Relaxed structures: KBiS2

Films of KBiS2 with (110) faces were cut to different thicknesses. Each has the bulk's composition, and bare surfaces. The in-plane lattice was held at the bulk's, and all atoms relaxed.

KBiS2 (P4/mmm), relaxed in PBEsol:
{"group": "P4/mmm", "cell": {"a": 4.186, "c": 5.693}, "sites": [["Bi", "1d", 0.5, 0.5, 0.5], ["K", "1a", 0, 0, 0], ["S", "1b", 0, 0, 0.5], ["S", "1c", 0.5, 0.5, 0]]}

The (110) surface of KBiS2 (P4/mmm), 8.9 Å film, relaxed in PBEsol:
12
Lattice="5.6935 0 0 0 5.9206 0 0 0 18.9187" pbc="T T F"
K 0 2.96 6.038
S 0 0 6.244
Bi 2.847 0 6.703
S 2.847 2.96 6.705
K 0 0 9.459
S 2.847 0 9.459
S 0 2.96 9.459
Bi 2.847 2.96 9.459
Bi 2.847 0 12.216
S 2.847 2.96 12.214
S 0 0 12.675
K 0 2.96 12.881

The (110) surface of KBiS2 (P4/mmm), 11.8 Å film, relaxed in PBEsol:
16
Lattice="5.6935 0 0 0 5.9206 0 0 0 21.8781" pbc="T T F"
K 0 2.96 5.911
S 0 0 6.115
Bi 2.847 0 6.623
S 2.847 2.96 6.654
S 2.847 0 9.218
Bi 2.847 2.96 9.23
S 0 2.96 9.254
K 0 0 9.459
K 0 2.96 12.419
S 0 0 12.624
Bi 2.847 0 12.648
S 2.847 2.96 12.66
S 2.847 0 15.224
Bi 2.847 2.96 15.255
S 0 2.96 15.763
K 0 0 15.968

The (110) surface of KBiS2 (P4/mmm), 14.8 Å film, relaxed in PBEsol:
20
Lattice="5.6935 0 0 0 5.9206 0 0 0 24.8374" pbc="T T F"
K 0 2.96 5.952
S 0 0 6.162
Bi 2.847 0 6.754
S 2.847 2.96 6.77
S 0 2.96 9.25
K 0 0 9.332
S 2.847 0 9.448
Bi 2.847 2.96 9.439
S 0 0 12.419
Bi 2.847 0 12.419
K 0 2.96 12.419
S 2.847 2.96 12.419
S 2.847 0 15.39
Bi 2.847 2.96 15.399
K 0 0 15.506
S 0 2.96 15.587
Bi 2.847 0 18.083
S 2.847 2.96 18.067
S 0 0 18.675
K 0 2.96 18.886

The (110) surface of KBiS2 (P4/mmm), 17.8 Å film, relaxed in PBEsol:
24
Lattice="5.6935 0 0 0 5.9206 0 0 0 27.7968" pbc="T T F"
K 0 2.96 4.929
S 0 0 5.074
Bi 2.847 0 5.559
S 2.847 2.96 5.616
S 2.847 0 8.125
Bi 2.847 2.96 8.165
S 0 2.96 8.527
K 0 0 8.966
K 0 2.96 11.753
S 0 0 12.181
Bi 2.847 0 12.607
S 2.847 2.96 12.633
S 2.847 0 15.164
Bi 2.847 2.96 15.189
S 0 2.96 15.616
K 0 0 16.044
K 0 2.96 18.83
S 0 0 19.27
Bi 2.847 0 19.632
S 2.847 2.96 19.672
S 2.847 0 22.18
Bi 2.847 2.96 22.238
S 0 2.96 22.723
K 0 0 22.868
